Relaxed structures: Cd4S3Se

In Cd4S3Se, every Cd atom was replaced by Zn or Hg. Each began in the structure of Cd4S3Se, and the atoms and the lattice relaxed within its symmetry.

Cd4S3Se (P3m1), relaxed in revPBE+D3 (GPAW):
{"group": "P3m1", "cell": {"a": 4.175, "c": 13.527}, "sites": [["Cd", "1a", 0, 0, 0.2417], ["Cd", "1a", 0, 0, 0.7521], ["Cd", "1c", "2/3", "1/3", 0.5084], ["Cd", "1c", "2/3", "1/3", 0.9968], ["S", "1a", 0, 0, 0.9395], ["S", "1c", "2/3", "1/3", 0.1841], ["S", "1c", "2/3", "1/3", 0.695], ["Se", "1a", 0, 0, 0.4364]]}

Cd4S3Se (P3m1), relaxed in SCAN (VASP):
{"group": "P3m1", "cell": {"a": 4.191, "c": 13.694}, "sites": [["Cd", "1a", 0, 0, 0.2426], ["Cd", "1a", 0, 0, 0.7531], ["Cd", "1c", "2/3", "1/3", 0.5085], ["Cd", "1c", "2/3", "1/3", 0.9979], ["S", "1a", 0, 0, 0.9387], ["S", "1c", "2/3", "1/3", 0.1835], ["S", "1c", "2/3", "1/3", 0.6937], ["Se", "1a", 0, 0, 0.436]]}

Zn4S3Se (P3m1), relaxed in revPBE+D3 (GPAW):
{"group": "P3m1", "cell": {"a": 3.833, "c": 12.578}, "sites": [["S", "1a", 0, 0, 0.9382], ["S", "1c", "2/3", "1/3", 0.183], ["S", "1c", "2/3", "1/3", 0.6935], ["Se", "1a", 0, 0, 0.4362], ["Zn", "1a", 0, 0, 0.2427], ["Zn", "1a", 0, 0, 0.753], ["Zn", "1c", "2/3", "1/3", 0.5095], ["Zn", "1c", "2/3", "1/3", 0.9979]]}

Hg4S3Se (P3m1), relaxed in PBE (VASP):
{"group": "P3m1", "cell": {"a": 4.29, "c": 14.04}, "sites": [["Hg", "1a", 0, 0, 0.2424], ["Hg", "1a", 0, 0, 0.7528], ["Hg", "1c", "2/3", "1/3", 0.5089], ["Hg", "1c", "2/3", "1/3", 0.9976], ["S", "1a", 0, 0, 0.9387], ["S", "1c", "2/3", "1/3", 0.1837], ["S", "1c", "2/3", "1/3", 0.6937], ["Se", "1a", 0, 0, 0.4362]]}

Hg4S3Se (P3m1), relaxed in revPBE+D3 (GPAW):
{"group": "P3m1", "cell": {"a": 4.215, "c": 13.659}, "sites": [["Hg", "1a", 0, 0, 0.2404], ["Hg", "1a", 0, 0, 0.7519], ["Hg", "1c", "2/3", "1/3", 0.5096], ["Hg", "1c", "2/3", "1/3", 0.996], ["S", "1a", 0, 0, 0.94], ["S", "1c", "2/3", "1/3", 0.1842], ["S", "1c", "2/3", "1/3", 0.6959], ["Se", "1a", 0, 0, 0.4361]]}

Hg4S3Se (P3m1), relaxed in SCAN (VASP):
{"group": "P3m1", "cell": {"a": 4.216, "c": 13.81}, "sites": [["Hg", "1a", 0, 0, 0.2427], ["Hg", "1a", 0, 0, 0.7528], ["Hg", "1c", "2/3", "1/3", 0.5088], ["Hg", "1c", "2/3", "1/3", 0.9977], ["S", "1a", 0, 0, 0.9387], ["S", "1c", "2/3", "1/3", 0.1838], ["S", "1c", "2/3", "1/3", 0.6935], ["Se", "1a", 0, 0, 0.436]]}

Hg4S3Se (P3m1), held on the lattice of Cd4S3Se, relaxed in PBE (VASP):
{"group": "P3m1", "cell": {"a": 4.245, "c": 13.843}, "sites": [["Hg", "1a", 0, 0, 0.242], ["Hg", "1a", 0, 0, 0.7526], ["Hg", "1c", "2/3", "1/3", 0.509], ["Hg", "1c", "2/3", "1/3", 0.9973], ["S", "1a", 0, 0, 0.9391], ["S", "1c", "2/3", "1/3", 0.1839], ["S", "1c", "2/3", "1/3", 0.6942], ["Se", "1a", 0, 0, 0.436]]}

Hg4S3Se (P3m1), held on the lattice of Cd4S3Se, relaxed in revPBE+D3 (GPAW):
{"group": "P3m1", "cell": {"a": 4.175, "c": 13.528}, "sites": [["Hg", "1a", 0, 0, 0.2404], ["Hg", "1a", 0, 0, 0.7519], ["Hg", "1c", "2/3", "1/3", 0.5097], ["Hg", "1c", "2/3", "1/3", 0.996], ["S", "1a", 0, 0, 0.94], ["S", "1c", "2/3", "1/3", 0.1842], ["S", "1c", "2/3", "1/3", 0.696], ["Se", "1a", 0, 0, 0.4358]]}

Hg4S3Se (P3m1), held on the lattice of Cd4S3Se, relaxed in SCAN (VASP):
{"group": "P3m1", "cell": {"a": 4.191, "c": 13.696}, "sites": [["Hg", "1a", 0, 0, 0.2424], ["Hg", "1a", 0, 0, 0.7526], ["Hg", "1c", "2/3", "1/3", 0.5089], ["Hg", "1c", "2/3", "1/3", 0.9975], ["S", "1a", 0, 0, 0.9389], ["S", "1c", "2/3", "1/3", 0.1839], ["S", "1c", "2/3", "1/3", 0.6938], ["Se", "1a", 0, 0, 0.436]]}
